Orthorhombic Ca2Pd3 from first principles

The starting structure is a calculated one from the Alexandria database (agm002369081).

How was it computed?
The DFT code relaxed the cell in r2SCAN, with the DFT code's soft PAW datasets, plane waves to 500 eV, Gaussian smearing of 0.1 eV. A copy was also relaxed with PBEsol.

Computing times, on virtual CPUs of a shared Intel Xeon server
Method | k-points | One run
r2SCAN | 11×11×11 | 3 min on 1 CPU
PBEsol | 11×11×11 | 2.1 min on 1 CPU
r2SCAN+rVV10 | 11×11×11 | 53 s on 1 CPU
HSE06 | 9×9×9 | 72 s on 8 CPUs
HSE12s | 9×9×9 | 73 s on 8 CPUs
One run is the wall time to compute the 5-atom cell from scratch, at fixed geometry with those k-points, plus any analysis of its bands, orbitals and charges, which differs between methods.

The plasma energy is the unscreened one, from the bands' slopes on the Fermi surface, which was sampled on a fine grid of its own, and not on the k-mesh. It is not the plasmon's energy, which is shifted by transitions between bands. Among metals that have been measured, Drude fits to optical data mostly come within 10% of such values for simple and noble metals. They are up to about 40% lower for transition metals and their compounds, and lower still for strongly correlated ones. The mean over directions is a root mean square. The resistivity is only the part that phonons cause in a perfect, ordered crystal, by the Boltzmann equation with harmonic phonons and no thermal expansion. In tests, half of 74 compounds measured 1.1 to 2 times r2SCAN's value, or 1.2 to 2.1 times PBEsol's, in part from their defects. A quarter measured more, carbides often several times as much, and a few about a third less than was computed. The mean over directions is the inverse of the mean conductivity, and is near a polycrystal's value.

Where are the atoms?
The crystal is orthorhombic (Immm). Its primitive cell in extended XYZ format, in Å:
5
Lattice="-2.2532 2.7518 4.2245 2.2532 -2.7518 4.2245 2.2532 2.7518 -4.2245" pbc="T T T"
Ca 0 0 2.534
Ca 0 0 5.915
Pd 2.253 0 0
Pd 0 1.431 0
Pd 0 4.072 0

What does the calculation predict?
Formation energy (eV/atom): r2SCAN gives −0.696, PBEsol gives −0.640
Volume per atom (Å³): r2SCAN gives 20.95, PBEsol gives 20.46
Resistivity from phonons at 300 K (mean over directions), in μΩ cm: r2SCAN gives 10.8, PBEsol gives 9.9
Drude plasma energy (mean over directions), in eV: r2SCAN gives 3.68, PBEsol gives 3.59

It has no band gap in r2SCAN. It has none in HSE06 or HSE12s either.

What is known of its stability?
At 0 K, r2SCAN finds no imaginary vibration in a supercell of 320 atoms.